Relaxed structures: Hf4SSeTe6

The amount of In in Hf4SSeTe6 was varied, by putting it in place of one Hf atom (site 2 of 4) in cells of 24 and 12 atoms. In each cell the atoms and the lattice relaxed.

Hf4SSeTe6 (Pm), relaxed in rVV10:
{"group": "Pm", "cell": {"a": 6.695, "b": 3.87, "c": 13.687, "beta": 90.02}, "sites": [["Hf", "1a", 0.6619, 0, 0.2301], ["Hf", "1a", 0.9999, 0, 0.7562], ["Hf", "1b", 0.1716, 0.5, 0.2327], ["Hf", "1b", 0.4998, 0.5, 0.7568], ["S", "1b", 0.5, 0.5, 0.1307], ["Se", "1a", 0.0007, 0, 0.1187], ["Te", "1a", 0.6661, 0, 0.8939], ["Te", "1a", 0.6664, 0, 0.6196], ["Te", "1a", 0.9989, 0, 0.3725], ["Te", "1b", 0.1664, 0.5, 0.6193], ["Te", "1b", 0.1668, 0.5, 0.8933], ["Te", "1b", 0.5014, 0.5, 0.3763]]}

Hf4SSeTe6 (Pm), relaxed in r2SCAN+D3(BJ)-ATM:
{"group": "Pm", "cell": {"a": 6.616, "b": 3.824, "c": 14.003, "beta": 90.01}, "sites": [["Hf", "1a", 0.6629, 0, 0.7682], ["Hf", "1a", 0.9999, 0, 0.2439], ["Hf", "1b", 0.1707, 0.5, 0.767], ["Hf", "1b", 0.5, 0.5, 0.2442], ["S", "1b", 0.5003, 0.5, 0.865], ["Se", "1a", 0.0005, 0, 0.8768], ["Te", "1a", 0.6658, 0, 0.1116], ["Te", "1a", 0.6666, 0, 0.3761], ["Te", "1a", 0.9994, 0, 0.6315], ["Te", "1b", 0.1662, 0.5, 0.3761], ["Te", "1b", 0.1668, 0.5, 0.1117], ["Te", "1b", 0.5009, 0.5, 0.628]]}

Hf4SSeTe6 (Pm), relaxed in HSE06+D3(BJ):
{"group": "Pm", "cell": {"a": 6.521, "b": 3.772, "c": 13.054, "beta": 90.05}, "sites": [["Hf", "1a", 0.6631, 0, 0.7687], ["Hf", "1a", 0.9992, 0, 0.2445], ["Hf", "1b", 0.1716, 0.5, 0.7661], ["Hf", "1b", 0.4994, 0.5, 0.2439], ["S", "1b", 0.4991, 0.5, 0.8731], ["Se", "1a", 0.0007, 0, 0.8842], ["Te", "1a", 0.0001, 0, 0.6227], ["Te", "1a", 0.6644, 0, 0.1029], ["Te", "1a", 0.667, 0, 0.3853], ["Te", "1b", 0.1659, 0.5, 0.1034], ["Te", "1b", 0.1666, 0.5, 0.3855], ["Te", "1b", 0.5028, 0.5, 0.6197]]}

In substituting for Hf (site 2 of 4) in Hf4SSeTe6 (Pm), 12.5% In, relaxed in r2SCAN+D3(BJ):
24
Lattice="-6.6516 3.8782 0.1061 6.6516 3.8782 -0.1061 0.2154 3.8782 -13.8241" pbc="T T T"
Te 4.513 7.756 -12.366
Te 1.204 5.821 -12.293
Te 1.204 9.692 -12.293
Te -2.113 7.756 -12.226
Hf 0.123 3.878 -10.47
Hf 3.459 5.816 -10.491
Hf -3.192 5.818 -10.385
Hf 0.133 7.756 -10.421
Te -2.058 3.878 -8.572
Te 1.259 5.799 -8.625
Te -5.393 5.835 -8.519
Te -2.061 7.756 -8.544
Te 0.569 7.756 -5.309
Te 3.425 5.972 -5.204
Te -3.227 5.663 -5.098
Te 0.136 3.878 -5.016
In 4.759 3.878 -3.937
Hf 1.222 1.917 -3.149
Hf 1.222 5.839 -3.149
Hf -2.249 3.878 -2.942
S 3.203 6.009 -1.773
Se -0.163 7.756 -1.821
S -3.449 5.626 -1.667
Se 0.061 3.878 -1.617

In substituting for Hf (site 2 of 4) in Hf4SSeTe6 (Pm), 12.5% In, relaxed in rVV10:
24
Lattice="-6.7464 3.9355 0.1072 6.7464 3.9355 -0.1072 0.2221 3.9355 -13.7412" pbc="T T T"
Te 1.222 5.913 -12.258
Te 4.573 7.871 -12.347
Te 1.222 9.829 -12.258
Te -2.139 7.871 -12.184
Hf 0.122 3.935 -10.431
Hf 3.511 5.903 -10.434
Hf -3.235 5.904 -10.327
Hf 0.135 7.871 -10.341
Te -2.082 3.935 -8.493
Te 1.276 5.875 -8.542
Te -5.47 5.932 -8.435
Te -2.093 7.871 -8.449
Te 0.582 7.871 -5.31
Te 3.469 6.072 -5.214
Te -3.277 5.734 -5.107
Te 0.135 3.935 -5.004
In 4.812 3.935 -3.913
Hf 1.25 1.938 -3.121
Hf 1.25 5.933 -3.121
Hf -2.286 3.935 -2.906
Se -0.143 7.871 -1.763
S 3.257 6.093 -1.733
Se 0.066 3.935 -1.578
S -3.489 5.714 -1.626

In substituting for Hf (site 2 of 4) in Hf4SSeTe6 (Pm), 12.5% In, relaxed in HSE06+D3(BJ):
24
Lattice="-6.5646 3.8007 0.0923 6.5646 3.8007 -0.0923 0.1932 3.8007 -13.2414" pbc="T T T"
Te 4.445 7.601 -11.911
Te 1.194 5.703 -11.84
Te -2.084 7.601 -11.776
Te 1.194 9.499 -11.84
Hf 0.111 3.801 -10.031
Hf 3.407 5.699 -10.03
Hf 0.124 7.601 -9.96
Hf -3.157 5.703 -9.937
Te 1.235 5.675 -8.172
Te -2.033 3.801 -8.122
Te -5.329 5.727 -8.08
Te -2.038 7.601 -8.087
Te 3.358 5.843 -5.08
Te 0.477 7.601 -5.148
Te -3.206 5.559 -4.987
Te 0.12 3.801 -4.904
In 4.641 3.801 -3.703
Hf 1.189 1.878 -3.022
Hf 1.189 5.723 -3.022
Hf -2.205 3.801 -2.86
S 3.186 5.846 -1.669
S -3.379 5.556 -1.577
Se -0.172 7.601 -1.648
Se 0.052 3.801 -1.491

In substituting for Hf (site 2 of 4) in Hf4SSeTe6 (Pm), 25% In, relaxed in r2SCAN+D3(BJ) (doubtful):
12
Lattice="0 -3.8842 0 -6.6128 0 -0.0924 -0.1836 0 -13.9739" pbc="T T T"
Te -5.573 -2.098 -12.501
Te -2.255 -0.156 -12.488
Hf -3.382 -2.098 -10.664
Hf -6.678 -0.156 -10.675
Te -5.614 -2.098 -8.811
Te -2.32 -0.156 -8.814
Te -4.057 -0.156 -5.22
Te -0.524 -0.156 -5.187
Hf -5.514 -2.098 -3.576
In -2.024 -0.156 -2.663
S -3.412 -2.098 -1.982
Se -6.213 -0.156 -1.755

In substituting for Hf (site 2 of 4) in Hf4SSeTe6 (Pm), 25% In, relaxed in rVV10:
12
Lattice="0 -3.9328 0 -6.6992 0 -0.0843 -0.169 0 -13.9514" pbc="T T T"
Te -5.631 -2.125 -12.505
Te -2.262 -0.158 -12.506
Hf -3.407 -2.125 -10.655
Hf -6.742 -0.158 -10.644
Te -5.664 -2.125 -8.754
Te -2.332 -0.158 -8.777
Te -4.109 -0.158 -5.262
Te -0.551 -0.158 -5.208
Hf -5.585 -2.125 -3.593
In -2.047 -0.158 -2.584
S -3.5 -2.125 -1.937
Se -6.253 -0.158 -1.72

In substituting for Hf (site 2 of 4) in Hf4SSeTe6 (Pm), 25% In, relaxed in r2SCAN+D3(BJ)-ATM:
12
Lattice="0 -3.8874 0 -6.6251 0 -0.095 -0.188 0 -14.0694" pbc="T T T"
Te -5.586 -2.1 -12.577
Te -2.262 -0.156 -12.561
Hf -6.697 -0.156 -10.751
Hf -3.393 -2.1 -10.738
Te -5.628 -2.1 -8.888
Te -2.327 -0.156 -8.885
Te -4.068 -0.156 -5.245
Te -0.522 -0.156 -5.21
Hf -5.523 -2.1 -3.598
In -2.026 -0.156 -2.689
S -3.415 -2.1 -2.009
Se -6.229 -0.156 -1.777

In substituting for Hf (site 2 of 4) in Hf4SSeTe6 (Pm), 25% In, relaxed in HSE06+D3(BJ):
12
Lattice="0 -3.8323 0 -6.5034 0 -0.0661 -0.1328 0 -13.4091" pbc="T T T"
Te -2.179 -0.154 -12.052
Te -5.451 -2.07 -12.04
Hf -3.281 -2.07 -10.226
Hf -6.517 -0.154 -10.2
Te -2.246 -0.154 -8.382
Te -5.474 -2.07 -8.337
Te -3.962 -0.154 -5.083
Te -0.567 -0.154 -5.033
Hf -5.426 -2.07 -3.469
In -1.971 -0.154 -2.485
S -3.363 -2.07 -1.841
Se -6.056 -0.154 -1.623
